Relaxed structures: NbWCSi

In NbWCSi, every W atom was replaced by Cr, Mo or Ta. Each began in the structure of NbWCSi, and the atoms and the lattice relaxed within its symmetry.

NbWCSi (Pmm2), relaxed in LDA (VASP):
{"group": "Pmm2", "cell": {"a": 2.833, "b": 2.852, "c": 6.552}, "sites": [["C", "1b", 0, 0.5, 0.5047], ["Nb", "1d", 0.5, 0.5, 0.242], ["Si", "1a", 0, 0, 0.9606], ["W", "1c", 0.5, 0, 0.626]]}

NbWCSi (Pmm2), relaxed in r2SCAN (VASP):
{"group": "Pmm2", "cell": {"a": 2.857, "b": 2.891, "c": 6.616}, "sites": [["C", "1b", 0, 0.5, 0.5076], ["Nb", "1d", 0.5, 0.5, 0.241], ["Si", "1a", 0, 0, 0.9591], ["W", "1c", 0.5, 0, 0.6256]]}

NbWCSi (Pmm2), relaxed in PBE (CP2K):
{"group": "Pmm2", "cell": {"a": 2.863, "b": 2.889, "c": 6.639}, "sites": [["C", "1b", 0, 0.5, 0.5071], ["Nb", "1d", 0.5, 0.5, 0.2414], ["Si", "1a", 0, 0, 0.9593], ["W", "1c", 0.5, 0, 0.6255]]}

NbCrCSi (Pmm2), relaxed in LDA (VASP):
{"group": "Pmm2", "cell": {"a": 2.693, "b": 2.726, "c": 6.444}, "sites": [["C", "1b", 0, 0.5, 0.5207], ["Cr", "1c", 0.5, 0, 0.6218], ["Nb", "1d", 0.5, 0.5, 0.2474], ["Si", "1a", 0, 0, 0.9435]]}

NbCrCSi (Pmm2), relaxed in r2SCAN (VASP):
{"group": "Pmm2", "cell": {"a": 2.728, "b": 2.781, "c": 6.526}, "sites": [["C", "1b", 0, 0.5, 0.5212], ["Cr", "1c", 0.5, 0, 0.6213], ["Nb", "1d", 0.5, 0.5, 0.2463], ["Si", "1a", 0, 0, 0.9446]]}

NbCrCSi (Pmm2), relaxed in PBE (CP2K):
{"group": "Pmm2", "cell": {"a": 2.736, "b": 2.778, "c": 6.544}, "sites": [["C", "1b", 0, 0.5, 0.5197], ["Cr", "1c", 0.5, 0, 0.6215], ["Nb", "1d", 0.5, 0.5, 0.2472], ["Si", "1a", 0, 0, 0.945]]}

NbMoCSi (Pmm2), relaxed in LDA (VASP):
{"group": "Pmm2", "cell": {"a": 2.826, "b": 2.845, "c": 6.545}, "sites": [["C", "1b", 0, 0.5, 0.5036], ["Mo", "1c", 0.5, 0, 0.6258], ["Nb", "1d", 0.5, 0.5, 0.2437], ["Si", "1a", 0, 0, 0.9601]]}

NbMoCSi (Pmm2), relaxed in r2SCAN (VASP):
{"group": "Pmm2", "cell": {"a": 2.857, "b": 2.893, "c": 6.619}, "sites": [["C", "1b", 0, 0.5, 0.5055], ["Mo", "1c", 0.5, 0, 0.6252], ["Nb", "1d", 0.5, 0.5, 0.2428], ["Si", "1a", 0, 0, 0.9598]]}

NbMoCSi (Pmm2), relaxed in PBE (CP2K):
{"group": "Pmm2", "cell": {"a": 2.866, "b": 2.896, "c": 6.638}, "sites": [["C", "1b", 0, 0.5, 0.5036], ["Mo", "1c", 0.5, 0, 0.6254], ["Nb", "1d", 0.5, 0.5, 0.2434], ["Si", "1a", 0, 0, 0.9609]]}

NbTaCSi (Pmm2), relaxed in LDA (VASP):
{"group": "Pmm2", "cell": {"a": 2.864, "b": 3.016, "c": 6.496}, "sites": [["C", "1b", 0, 0.5, 0.5054], ["Nb", "1d", 0.5, 0.5, 0.2404], ["Si", "1a", 0, 0, 0.9687], ["Ta", "1c", 0.5, 0, 0.6188]]}

NbTaCSi (Pmm2), relaxed in r2SCAN (VASP):
{"group": "Pmm2", "cell": {"a": 2.888, "b": 3.097, "c": 6.532}, "sites": [["C", "1b", 0, 0.5, 0.5097], ["Nb", "1d", 0.5, 0.5, 0.238], ["Si", "1a", 0, 0, 0.9693], ["Ta", "1c", 0.5, 0, 0.6164]]}

NbTaCSi (Pmm2), relaxed in PBE (CP2K):
{"group": "Pmm2", "cell": {"a": 2.893, "b": 3.069, "c": 6.568}, "sites": [["C", "1b", 0, 0.5, 0.5087], ["Nb", "1d", 0.5, 0.5, 0.2389], ["Si", "1a", 0, 0, 0.9681], ["Ta", "1c", 0.5, 0, 0.6176]]}

NbTaCSi (Pmm2), held on the lattice of NbWCSi, relaxed in PBEsol (GPAW):
{"group": "Pmm2", "cell": {"a": 2.842, "b": 2.863, "c": 6.58}, "sites": [["C", "1b", 0, 0.5, 0.4982], ["Nb", "1d", 0.5, 0.5, 0.2421], ["Si", "1a", 0, 0, 0.967], ["Ta", "1c", 0.5, 0, 0.626]]}

NbTaCSi (Pmm2), held on the lattice of NbWCSi, relaxed in LDA (VASP):
{"group": "Pmm2", "cell": {"a": 2.833, "b": 2.852, "c": 6.551}, "sites": [["C", "1b", 0, 0.5, 0.4986], ["Nb", "1d", 0.5, 0.5, 0.2418], ["Si", "1a", 0, 0, 0.9668], ["Ta", "1c", 0.5, 0, 0.6261]]}

NbTaCSi (Pmm2), held on the lattice of NbWCSi, relaxed in r2SCAN (VASP):
{"group": "Pmm2", "cell": {"a": 2.857, "b": 2.891, "c": 6.614}, "sites": [["C", "1b", 0, 0.5, 0.5026], ["Nb", "1d", 0.5, 0.5, 0.2401], ["Si", "1a", 0, 0, 0.9659], ["Ta", "1c", 0.5, 0, 0.6248]]}

NbTaCSi (Pmm2), held on the lattice of NbWCSi, relaxed in PBE (CP2K):
{"group": "Pmm2", "cell": {"a": 2.863, "b": 2.889, "c": 6.639}, "sites": [["C", "1b", 0, 0.5, 0.5022], ["Nb", "1d", 0.5, 0.5, 0.241], ["Si", "1a", 0, 0, 0.9654], ["Ta", "1c", 0.5, 0, 0.6247]]}
